Relaxed structures: Mo6Ni7

A uniaxial stress strained Mo6Ni7 along [1-100]. Positive strain is tensile. The atoms and the rest of the lattice relaxed, so that the only stress is the imposed one.

Mo6Ni7 (R-3m), relaxed in r2SCAN (VASP):
{"group": "R-3m", "cell": {"a": 4.718, "c": 25.576}, "sites": [["Mo", "6c", 0, 0, 0.169], ["Mo", "6c", 0, 0, 0.3476], ["Mo", "6c", 0, 0, 0.4528], ["Ni", "3a", 0, 0, 0], ["Ni", "18h", 0.0014, 0.5007, 0.4098]]}

Mo6Ni7 (R-3m), relaxed in PBEsol (VASP):
{"group": "R-3m", "cell": {"a": 4.697, "c": 25.422}, "sites": [["Mo", "6c", 0, 0, 0.1687], ["Mo", "6c", 0, 0, 0.3477], ["Mo", "6c", 0, 0, 0.4529], ["Ni", "3a", 0, 0, 0], ["Ni", "18h", 0.0017, 0.5009, 0.4099]]}

Mo6Ni7 (R-3m), +1% uniaxial strain along [1-100], relaxed in r2SCAN (VASP):
{"group": "C2/m", "cell": {"a": 8.254, "b": 4.694, "c": 8.941, "beta": 107.9}, "sites": [["Mo", "4i", 0.0475, 0.5, 0.6417], ["Mo", "4i", 0.1527, 0.5, 0.9573], ["Mo", "4i", 0.1691, 0, 0.5061], ["Ni", "2a", 0, 0, 0], ["Ni", "4i", 0.0911, 0, 0.7706], ["Ni", "8j", 0.1603, 0.251, 0.2298]]}

Mo6Ni7 (R-3m), +1% uniaxial strain along [1-100], relaxed in PBEsol (VASP):
{"group": "C2/m", "cell": {"a": 8.216, "b": 4.674, "c": 8.889, "beta": 107.93}, "sites": [["Mo", "4i", 0.0474, 0.5, 0.6416], ["Mo", "4i", 0.1525, 0.5, 0.957], ["Mo", "4i", 0.1687, 0, 0.5054], ["Ni", "2a", 0, 0, 0], ["Ni", "4i", 0.0913, 0, 0.7705], ["Ni", "8j", 0.1605, 0.2512, 0.2301]]}

Mo6Ni7 (R-3m), +2% uniaxial strain along [1-100], relaxed in r2SCAN (VASP):
{"group": "C2/m", "cell": {"a": 8.335, "b": 4.674, "c": 8.932, "beta": 108.09}, "sites": [["Mo", "4i", 0.0477, 0.5, 0.6418], ["Mo", "4i", 0.153, 0.5, 0.9572], ["Mo", "4i", 0.1691, 0, 0.5052], ["Ni", "2a", 0, 0, 0], ["Ni", "4i", 0.0913, 0, 0.7708], ["Ni", "8j", 0.1606, 0.2509, 0.2301]]}

Mo6Ni7 (R-3m), +2% uniaxial strain along [1-100], relaxed in PBEsol (VASP):
{"group": "C2/m", "cell": {"a": 8.297, "b": 4.654, "c": 8.881, "beta": 108.12}, "sites": [["Mo", "4i", 0.0474, 0.5, 0.6417], ["Mo", "4i", 0.1527, 0.5, 0.957], ["Mo", "4i", 0.1685, 0, 0.5046], ["Ni", "2a", 0, 0, 0], ["Ni", "4i", 0.0916, 0, 0.7708], ["Ni", "8j", 0.1607, 0.2511, 0.2304]]}

Mo6Ni7 (R-3m), +3% uniaxial strain along [1-100], relaxed in r2SCAN (VASP):
{"group": "C2/m", "cell": {"a": 8.417, "b": 4.657, "c": 8.923, "beta": 108.28}, "sites": [["Mo", "4i", 0.0478, 0.5, 0.642], ["Mo", "4i", 0.1532, 0.5, 0.9572], ["Mo", "4i", 0.1691, 0, 0.5045], ["Ni", "2a", 0, 0, 0], ["Ni", "4i", 0.0916, 0, 0.7711], ["Ni", "8j", 0.1608, 0.2509, 0.2303]]}

Mo6Ni7 (R-3m), +3% uniaxial strain along [1-100], relaxed in PBEsol (VASP):
{"group": "C2/m", "cell": {"a": 8.379, "b": 4.638, "c": 8.872, "beta": 108.31}, "sites": [["Mo", "4i", 0.0475, 0.5, 0.6419], ["Mo", "4i", 0.1529, 0.5, 0.957], ["Mo", "4i", 0.1685, 0, 0.504], ["Ni", "2a", 0, 0, 0], ["Ni", "4i", 0.0919, 0, 0.7711], ["Ni", "8j", 0.161, 0.251, 0.2307]]}

Mo6Ni7 (R-3m), +3% uniaxial strain along [1-100], other dimensions held, relaxed in r2SCAN (VASP):
{"group": "C2/m", "cell": {"a": 8.417, "b": 4.718, "c": 8.975, "beta": 108.22}, "sites": [["Mo", "4i", 0.0478, 0.5, 0.6419], ["Mo", "4i", 0.1532, 0.5, 0.9574], ["Mo", "4i", 0.1692, 0, 0.505], ["Ni", "2a", 0, 0, 0], ["Ni", "4i", 0.0913, 0, 0.7703], ["Ni", "8j", 0.1607, 0.251, 0.2305]]}

Mo6Ni7 (R-3m), +3% uniaxial strain along [1-100], other dimensions held, relaxed in PBEsol (VASP):
{"group": "C2/m", "cell": {"a": 8.379, "b": 4.697, "c": 8.922, "beta": 108.24}, "sites": [["Mo", "4i", 0.0475, 0.5, 0.6418], ["Mo", "4i", 0.1529, 0.5, 0.9572], ["Mo", "4i", 0.1685, 0, 0.5044], ["Ni", "2a", 0, 0, 0], ["Ni", "4i", 0.0915, 0, 0.7704], ["Ni", "8j", 0.1609, 0.2512, 0.2308]]}
